Computed properties of SrNiPdSi (P-6m2)

This crystal was derived from SrNiCuSi (R3m) by replacing Cu by Pd, then relaxing it anew from a structure of space group P-6m2.

r2SCAN: meta-GGA DFT (VASP), gave the structure
HSE06: hybrid DFT (VASP), at the r2SCAN geometry
RPA@r2SCAN: random-phase approximation (VASP), at the r2SCAN geometry
PET-OMat-S: machine-learned potential, relaxed for itself

Computing times, on virtual CPUs of a shared Intel Xeon server
Method | k-points | One run
r2SCAN (VASP) | 11×11×4 | not given
r2SCAN (GPAW) | 11×11×4 | 3.5 min on 8 CPUs
SCAN (VASP) | 11×11×4 | not given
HSE06 (VASP) | 10×10×4 | not given
RPA@r2SCAN (VASP) | n/a | not given
PET-OMat-S | n/a | under 1 s on 1 CPU
PBEsol+DMFT (w2dynamics) | 10×10×4 | not given
One run is the wall time to compute the 8-atom cell from scratch, at fixed geometry with those k-points, plus any analysis of its bands, orbitals and charges, which differs between methods. HSE06 (VASP) takes its exact exchange from every second k-point along each axis. The RPA's time for a cell covers about twenty starts of its program, on the primitive cell and several k-meshes, which count as one run. DMFT's k-points and times are for primitive cells, which can have fewer atoms, and one run covers its bands and all the iterations of its loop.

The properties listed below are for a state with no moment on Ni. The RPA's numerical error is about 5 meV per atom in a crystal with a clear gap and 15 in one without, or at times three times that, so it doesn't resolve smaller differences. Its formation energies count from magnetic elements whose own energies can be 0.1 to 0.2 eV per atom off. HSE06 tends to make a metal's bands too wide and its moments too large, so a GGA is often nearer to measurement. The density of states is a broadened average over interpolated bands, and can be 20% or more from the value at the Fermi level itself. The k-mesh alone can make changes of about 3% in the density of states, so its trend here is hardly resolved.

Property | Method and value
Formation energy (eV/atom) | r2SCAN gives −0.593, RPA@r2SCAN gives −0.549, PET-OMat-S gives −0.575
Volume per atom (Å³) | r2SCAN gives 19.81, PET-OMat-S gives 20.04
Bulk modulus (GPa) | PET-OMat-S gives 68
Density of states at E_F (states/eV per atom) | r2SCAN gives 0.52, HSE06 gives 0.45

It has no band gap in r2SCAN. It has none in HSE06 either. Dynamical mean-field theory (PBEsol+DMFT in w2dynamics; U = 8.5 eV and J = 0.93 eV on Ni d; U = 5.1 eV and J = 0.7 eV on Pd d) describes the paramagnet at 600 K. Such results depend on U and J. The paramagnet is a Fermi liquid. It has a mass enhancement of 1.1 and no large unscreened d moment.

At 0 K, PET-OMat-S finds no imaginary vibration in a supercell of 32 atoms. In RPA@r2SCAN (VASP), at the r2SCAN geometry, another structure, of space group R3m, lies 16 meV/atom higher.

The crystal is hexagonal (P-6m2). Its primitive cell in fractional coordinates:
a, b, c = 4.143, 4.143, 10.665 Å; α, β, γ = 90°, 90°, 120°
Si 0.6667 0.3333 0.2589
Si 0.6667 0.3333 0.7411
Ni 0 0 0.289
Ni 0 0 0.711
Pd 0.3333 0.6667 0.2066
Pd 0.3333 0.6667 0.7934
Sr 0 0 0
Sr 0.3333 0.6667 0.5